Relaxed structures: Ta5Mo

In Ta5Mo, every Mo atom was replaced by Cr, Nb or W. Each began in the structure of Ta5Mo, and the atoms and the lattice relaxed within its symmetry.

Ta5Mo (P4/mmm), relaxed in r2SCAN (our DFT code):
{"group": "P4/mmm", "cell": {"a": 3.256, "c": 9.942}, "sites": [["Mo", "1d", 0.5, 0.5, 0.5], ["Ta", "1a", 0, 0, 0], ["Ta", "2g", 0, 0, 0.3425], ["Ta", "2h", 0.5, 0.5, 0.1676]]}

Ta5Mo (P4/mmm), relaxed in LDA (VASP):
{"group": "P4/mmm", "cell": {"a": 3.218, "c": 9.775}, "sites": [["Mo", "1d", 0.5, 0.5, 0.5], ["Ta", "1a", 0, 0, 0], ["Ta", "2g", 0, 0, 0.3411], ["Ta", "2h", 0.5, 0.5, 0.1674]]}

Ta5Mo (P4/mmm), relaxed in MS-PBEl (VASP):
{"group": "P4/mmm", "cell": {"a": 3.242, "c": 9.884}, "sites": [["Mo", "1d", 0.5, 0.5, 0.5], ["Ta", "1a", 0, 0, 0], ["Ta", "2g", 0, 0, 0.3415], ["Ta", "2h", 0.5, 0.5, 0.1672]]}

Ta5Mo (P4/mmm), relaxed in r2SCAN+rVV10 (our DFT code):
{"group": "P4/mmm", "cell": {"a": 3.246, "c": 9.913}, "sites": [["Mo", "1d", 0.5, 0.5, 0.5], ["Ta", "1a", 0, 0, 0], ["Ta", "2g", 0, 0, 0.3423], ["Ta", "2h", 0.5, 0.5, 0.1676]]}

Ta5Mo (P4/mmm), relaxed in HSE06 (our DFT code):
{"group": "P4/mmm", "cell": {"a": 3.247, "c": 10.014}, "sites": [["Mo", "1d", 0.5, 0.5, 0.5], ["Ta", "1a", 0, 0, 0], ["Ta", "2g", 0, 0, 0.3445], ["Ta", "2h", 0.5, 0.5, 0.1666]]}

Ta5Mo (P4/mmm), relaxed in HSE12+SOC (our DFT code):
{"group": "P4/mmm", "cell": {"a": 3.249, "c": 10.024}, "sites": [["Mo", "1d", 0.5, 0.5, 0.5], ["Ta", "1a", 0, 0, 0], ["Ta", "2g", 0, 0, 0.3452], ["Ta", "2h", 0.5, 0.5, 0.1667]]}

Ta5Cr (P4/mmm), relaxed in LDA (VASP):
{"group": "P4/mmm", "cell": {"a": 3.165, "c": 9.727}, "sites": [["Cr", "1d", 0.5, 0.5, 0.5], ["Ta", "1a", 0, 0, 0], ["Ta", "2g", 0, 0, 0.3488], ["Ta", "2h", 0.5, 0.5, 0.1719]]}

Ta5Cr (P4/mmm), relaxed in HSE12+SOC (our DFT code):
{"group": "P4/mmm", "cell": {"a": 3.186, "c": 10.083}, "sites": [["Cr", "1d", 0.5, 0.5, 0.5], ["Ta", "1a", 0, 0, 0], ["Ta", "2g", 0, 0, 0.3529], ["Ta", "2h", 0.5, 0.5, 0.1702]]}

Ta5Nb (P4/mmm), relaxed in PBEsol (our DFT code):
{"group": "P4/mmm", "cell": {"a": 3.281, "c": 9.839}, "sites": [["Nb", "1d", 0.5, 0.5, 0.5], ["Ta", "1a", 0, 0, 0], ["Ta", "2g", 0, 0, 0.3344], ["Ta", "2h", 0.5, 0.5, 0.1665]]}

Ta5Nb (P4/mmm), relaxed in LDA (VASP):
{"group": "P4/mmm", "cell": {"a": 3.26, "c": 9.784}, "sites": [["Nb", "1d", 0.5, 0.5, 0.5], ["Ta", "1a", 0, 0, 0], ["Ta", "2g", 0, 0, 0.3336], ["Ta", "2h", 0.5, 0.5, 0.1664]]}

Ta5Nb (P4/mmm), relaxed in MS-PBEl (VASP):
{"group": "P4/mmm", "cell": {"a": 3.287, "c": 9.863}, "sites": [["Nb", "1d", 0.5, 0.5, 0.5], ["Ta", "1a", 0, 0, 0], ["Ta", "2g", 0, 0, 0.3337], ["Ta", "2h", 0.5, 0.5, 0.1663]]}

Ta5Nb (P4/mmm), relaxed in r2SCAN+rVV10 (our DFT code):
{"group": "P4/mmm", "cell": {"a": 3.292, "c": 9.896}, "sites": [["Nb", "1d", 0.5, 0.5, 0.5], ["Ta", "1a", 0, 0, 0], ["Ta", "2g", 0, 0, 0.3343], ["Ta", "2h", 0.5, 0.5, 0.1665]]}

Ta5Nb (P4/mmm), relaxed in HSE06 (our DFT code):
{"group": "P4/mmm", "cell": {"a": 3.304, "c": 9.926}, "sites": [["Nb", "1d", 0.5, 0.5, 0.5], ["Ta", "1a", 0, 0, 0], ["Ta", "2g", 0, 0, 0.3353], ["Ta", "2h", 0.5, 0.5, 0.1669]]}

Ta5Nb (P4/mmm), relaxed in HSE12+SOC (our DFT code):
{"group": "P4/mmm", "cell": {"a": 3.303, "c": 9.955}, "sites": [["Nb", "1d", 0.5, 0.5, 0.5], ["Ta", "1a", 0, 0, 0], ["Ta", "2g", 0, 0, 0.3359], ["Ta", "2h", 0.5, 0.5, 0.1667]]}

Ta5W (P4/mmm), relaxed in LDA (VASP):
{"group": "P4/mmm", "cell": {"a": 3.225, "c": 9.765}, "sites": [["Ta", "1a", 0, 0, 0], ["Ta", "2g", 0, 0, 0.3399], ["Ta", "2h", 0.5, 0.5, 0.1673], ["W", "1d", 0.5, 0.5, 0.5]]}

Ta5W (P4/mmm), relaxed in HSE12+SOC (our DFT code):
{"group": "P4/mmm", "cell": {"a": 3.279, "c": 9.92}, "sites": [["Ta", "1a", 0, 0, 0], ["Ta", "2g", 0, 0, 0.3426], ["Ta", "2h", 0.5, 0.5, 0.1669], ["W", "1d", 0.5, 0.5, 0.5]]}
